Tetragonal BaSrAg2Te2F2 from first principles

The starting structure is a calculated one from the Open Quantum Materials Database.

Our DFT code relaxed the cell in r2SCAN, with our DFT code's soft PAW datasets, plane waves to 500 eV, Gaussian smearing of 0.02 eV. That geometry also served for the hybrid HSE06 (VASP). A copy was also relaxed with PBEsol (our DFT code) and the machine-learned potential PET-MAD-S 1.6.

Computing times, on virtual CPUs of a shared AMD EPYC server
Method | k-points | One run
r2SCAN (our DFT code) | 6×6×3 | 75 s on 1 CPU
PBEsol (our DFT code) | 6×6×3 | 41 s on 1 CPU
SCAN (GPAW) | 6×6×3 | not given
r2SCAN-L (VASP) | 6×6×3 | not given
r2SCANh (VASP) | 3×3×2 | not given
HSE06 (VASP) | 3×3×2 | not given
PET-MAD-S 1.6 | n/a | under 1 s on 1 CPU
One run is the wall time to compute the 8-atom cell from scratch, at fixed geometry with those k-points, plus any analysis of its bands, orbitals and charges, which differs between methods.

Spin-orbit coupling is left out of the properties listed below, though the crystal holds Te.

The crystal is tetragonal (P4mm). Its primitive cell in POSCAR format:
BaSrAg2Te2F2
1.0
4.4376 0 0
0 4.4376 0
0 0 9.722
F Sr Ag Te Ba
2 1 2 2 1
Direct
0.5 0 0.5156
0 0.5 0.5156
0.5 0.5 0.6434
0.5 0 0.9999
0 0.5 0.9999
0 0 0.809
0.5 0.5 0.1922
0 0 0.3632

Ba has 4 F at 2.67 Å; Sr has 4 F at 2.54 Å.

Property | Method and value
Band gap (eV) | r2SCAN gives 1.92, HSE06 gives 2.31, PBEsol gives 1.41
Formation energy (eV/atom) | r2SCAN gives −2.170, PBEsol gives −1.964, PET-MAD-S 1.6 gives −2.201
Volume per atom (Å³) | r2SCAN gives 23.93, PBEsol gives 22.84, PET-MAD-S 1.6 gives 23.94
Mean static permittivity | r2SCAN gives 13.4, PBEsol gives 14.4
Bulk modulus (GPa) | PBEsol gives 51, PET-MAD-S 1.6 gives 49
Harmonic-mean electron mass (m_e) | r2SCAN gives 0.272, PBEsol gives 0.228
Harmonic-mean hole mass (m_e) | r2SCAN gives 0.53, PBEsol gives 0.43
Long-wavelength refractive index | r2SCAN gives 2.39, PBEsol gives 2.57

In r2SCAN the gap is direct; the valence edge is mainly Te p.

At 0 K, r2SCAN finds no imaginary vibration at the zone centre.